ScPO4 (I-4)

This crystal was derived from AlPO4 (I-4) by replacing Al by Sc.

Method
The geometry is from PBEsol (VASP, 520 eV cutoff) under symmetry constraints. Single-point runs followed with the hybrid r2SCAN0 (our DFT code). Values from the machine-learned potential MACE-MPA-0 follow a separate relaxation.

Computing times, on virtual CPUs of a shared Intel Xeon (Granite Rapids) server
Method | k-points | One run
PBEsol (VASP) | 7×7×7 | not given
r2SCAN (our DFT code) | 7×7×7 | 31 s on 1 CPU
r2SCAN0 (our DFT code) | 4×4×4 | 3.9 min on 1 CPU
MACE-MPA-0 | n/a | under 1 s on 1 CPU
One run is the wall time to compute the 6-atom cell from scratch, at fixed geometry with those k-points, plus any analysis of its bands, orbitals and charges, which differs between methods.

The formation energy's elemental references include orthorhombic P.

Properties
Property | Method and value
Band gap (eV) | PBEsol gives 5.23, r2SCAN0 gives 7.84
Formation energy (eV/atom) | PBEsol gives −2.905, MACE-MPA-0 gives −3.005
Volume per atom (Å³) | PBEsol gives 21.67, MACE-MPA-0 gives 21.06
Bulk modulus (GPa) | PBEsol gives 34
Mean electronic permittivity | PBEsol gives 2.29
Shear modulus (GPa) | PBEsol gives 14

In PBEsol the gap is indirect; the valence edge is mainly O p; the conduction edge is mainly Sc d. In our DFT code, PBEsol gives a bulk modulus of 50 GPa. PBE+D3(BJ)-ATM in our DFT code disagrees on the bulk modulus, giving 8 GPa.

Experiment
A sample of this composition has been made, with a cell that fits I41/amd (Spassky et al., 2022).

Stability
At 0 K, PBEsol finds a vibration that is very soft or unstable, though PBEsol in our DFT code finds no imaginary vibration at the zone centre.

Structure
The crystal is tetragonal (I-4). Its primitive cell in POSCAR format:
ScPO4
1.0
-2.8421 -2.8421 4.0239
2.8421 2.8421 4.0239
-2.8421 2.8421 -4.0239
O Sc P
4 1 1
Direct
0.1398 0.8725 0.2918
0.152 0.8602 0.7327
0.5807 0.848 0.7082
0.1275 0.4193 0.2673
0 0 0
0.25 0.75 0.5